Relaxed structures: Fe2Co3Ni3

In Fe2Co3Ni3, one Fe atom in 8 (next to 8 Co and 4 Ni) was replaced by Mn, Cu or Mo. All runs used one cell of 32 atoms, in which the atoms and the lattice relaxed.

Mn substituting for Fe (next to 8 Co and 4 Ni) in Fe2Co3Ni3 (P-4m2), 1 in 8, spin-polarized, relaxed in PBEsol:
{"group": "I-4m2", "cell": {"a": 7.014, "c": 13.791}, "sites": [["Co", "8g", 0.2487, 0.2487, 0.5], ["Co", "8i", 0, 0.2501, 0.3755], ["Co", "8i", 0, 0.2518, 0.8751], ["Fe", "2b", 0, 0, 0.5], ["Fe", "2c", 0, 0.5, 0.25], ["Fe", "2d", 0, 0.5, 0.75], ["Fe", "4e", 0, 0, 0.2494], ["Fe", "4f", 0, 0.5, 0.5001], ["Mn", "2a", 0, 0, 0], ["Ni", "8h", 0.2498, 0.2502, 0.25], ["Ni", "8i", 0, 0.2491, 0.6259], ["Ni", "8i", 0, 0.2505, 0.1259]]}

Cu substituting for Fe (next to 8 Co and 4 Ni) in Fe2Co3Ni3 (P-4m2), 1 in 8, spin-polarized, relaxed in PBEsol:
{"group": "I-4m2", "cell": {"a": 7.021, "c": 13.738}, "sites": [["Co", "8g", 0.2497, 0.2497, 0], ["Co", "8i", 0, 0.2494, 0.3762], ["Co", "8i", 0, 0.252, 0.8751], ["Cu", "2a", 0, 0, 0], ["Fe", "2b", 0, 0, 0.5], ["Fe", "2c", 0, 0.5, 0.25], ["Fe", "2d", 0, 0.5, 0.75], ["Fe", "4e", 0, 0, 0.2501], ["Fe", "4f", 0, 0.5, 0.0001], ["Ni", "8h", 0.2496, 0.2504, 0.25], ["Ni", "8i", 0, 0.2497, 0.6255], ["Ni", "8i", 0, 0.2508, 0.1259]]}

Mo substituting for Fe (next to 8 Co and 4 Ni) in Fe2Co3Ni3 (P-4m2), 1 in 8, spin-polarized, relaxed in PBEsol:
{"group": "I-4m2", "cell": {"a": 7.024, "c": 13.826}, "sites": [["Co", "8g", 0.2478, 0.2478, 0.5], ["Co", "8i", 0, 0.2494, 0.3756], ["Co", "8i", 0, 0.2524, 0.8746], ["Fe", "2b", 0, 0, 0.5], ["Fe", "2c", 0, 0.5, 0.25], ["Fe", "2d", 0, 0.5, 0.75], ["Fe", "4e", 0, 0, 0.2499], ["Fe", "4f", 0, 0.5, 0.5002], ["Mo", "2a", 0, 0, 0], ["Ni", "8h", 0.2498, 0.2502, 0.75], ["Ni", "8i", 0, 0.2498, 0.6259], ["Ni", "8i", 0, 0.2528, 0.1268]]}
